Relaxed structures: MgCaO2

One point defect at a time was put into MgCaO2: O vacancy; Mg vacancy; O interstitial. The perfect cell has 28 atoms. Its lattice was held, and the atoms relaxed.

A neutral O vacancy in MgCaO2 (R-3m), 28-atom cell, relaxed in PBEsol (Quantum ESPRESSO):
{"group": "R3", "cell": {"a": 8.425, "c": 15.614}, "sites": [["Ca", "3a", 0, 0, 0.499], ["Ca", "9b", 0.0478, 0.8058, 0.1655], ["Ca", "9b", 0.1415, 0.4296, 0.5006], ["Mg", "3a", 0, 0, 0.0004], ["Mg", "9b", 0.0461, 0.8096, 0.6663], ["Mg", "9b", 0.1393, 0.4247, 0.0008], ["O", "3a", 0, 0, 0.7425], ["O", "9b", 0.0454, 0.8086, 0.9245], ["O", "9b", 0.0498, 0.8092, 0.4097], ["O", "9b", 0.1428, 0.4291, 0.7422], ["O", "9b", 0.144, 0.43, 0.2572]]}

A neutral Mg vacancy in MgCaO2 (R-3m), 28-atom cell, spin-polarized, relaxed in PBEsol (Quantum ESPRESSO):
{"group": "R-3", "cell": {"a": 8.425, "c": 15.614}, "sites": [["Ca", "3b", 0, 0, 0.5], ["Ca", "18f", 0.0532, 0.8188, 0.1588], ["Mg", "18f", 0.0435, 0.8072, 0.6675], ["O", "6c", 0, 0, 0.2553], ["O", "18f", 0.0464, 0.8097, 0.409], ["O", "18f", 0.0562, 0.7901, 0.9211]]}

A neutral O interstitial in MgCaO2 (R-3m), 28-atom cell, relaxed in PBEsol (Quantum ESPRESSO):
29
Lattice="-3.1844 -3.677 -5.2047 -1.5922 4.5963 -5.2047 4.7766 -0.9193 -5.2047" pbc="T T T"
O -0.025 0.024 -11.634
Mg 0.047 -1.625 -10.509
Mg -1.594 0.934 -10.405
Mg 1.649 0.939 -10.397
O -3.209 1.843 -9.261
O -1.65 -0.822 -9.25
O 1.651 -0.826 -9.243
O -0.005 1.783 -9.24
O 3.224 1.786 -9.223
O -0.119 -2.854 -9.084
Ca 1.627 -2.765 -7.796
Ca -0.014 -0.065 -7.83
Ca -3.189 0.022 -7.837
Ca 3.185 -0.027 -7.768
Ca -1.576 2.71 -7.84
Ca -1.707 -2.727 -7.682
Ca 1.565 2.626 -7.717
O 3.225 -1.915 -6.444
O -3.231 -1.778 -6.352
O 1.581 0.849 -6.361
O -1.57 0.899 -6.398
O 0.004 3.657 -6.409
O -0.014 -1.849 -6.341
Mg 1.524 -0.992 -5.227
Mg -1.607 -0.885 -5.184
Mg 0.025 1.779 -5.168
Mg -1.487 4.471 -5.238
O 3.257 -0.572 -4.185
O 0.023 -0.022 -3.996
